Relaxed structures: BaPtSi3

Films of BaPtSi3 with (100) faces were cut to different thicknesses. Each has the bulk's composition, and bare surfaces. Indices refer to the conventional cell of the ordered crystal (I4mm). The in-plane lattice was held at the bulk's, and all atoms relaxed.

The (100) surface of BaPtSi3 (I4mm), 4.4 Å film, relaxed in PBEsol (VASP):
10
Lattice="9.9764 0 0 0 4.384 0 0 0 15.1918" pbc="T T F"
Ba 1.02 2.192 6.069
Si 3.729 0 6.406
Si 8.394 0 6.622
Si 4.998 2.192 6.71
Pt 7.387 2.192 6.798
Pt 2.399 0 8.394
Si 0.009 0 8.481
Si 3.406 2.192 8.57
Si 8.717 2.192 8.786
Ba 6.008 0 9.122

The (100) surface of BaPtSi3 (I4mm), 6.6 Å film, relaxed in PBEsol (VASP):
15
Lattice="9.9764 0 0 0 4.384 0 0 0 17.3836" pbc="T T F"
Ba 1.05 2.192 6.351
Si 3.575 0 6.464
Si 4.924 2.192 6.567
Si 8.444 0 6.666
Pt 7.408 2.192 6.724
Si 0.04 0 8.692
Pt 2.492 0 8.692
Ba 5.948 0 8.692
Si 3.572 2.192 8.692
Si 8.739 2.192 8.692
Si 8.444 0 10.718
Pt 7.408 2.192 10.66
Si 4.924 2.192 10.816
Si 3.575 0 10.92
Ba 1.05 2.192 11.033

The (100) surface of BaPtSi3 (I4mm), 8.8 Å film, relaxed in PBEsol (VASP):
20
Lattice="9.9764 0 0 0 4.384 0 0 0 19.5753" pbc="T T F"
Ba 1.041 2.192 6.32
Si 3.624 0 6.509
Si 4.942 2.192 6.565
Si 8.454 0 6.652
Pt 7.373 2.192 6.688
Si 9.961 0 8.637
Si 3.57 2.192 8.646
Pt 2.491 0 8.673
Si 8.597 2.192 8.702
Ba 5.99 0 8.782
Ba 1.002 2.192 10.793
Si 3.609 0 10.873
Si 8.558 0 10.93
Si 4.973 2.192 10.939
Pt 7.479 2.192 10.902
Pt 2.384 0 12.888
Si 3.466 2.192 12.923
Si 9.931 0 13.01
Si 8.612 2.192 13.066
Ba 6.029 0 13.256
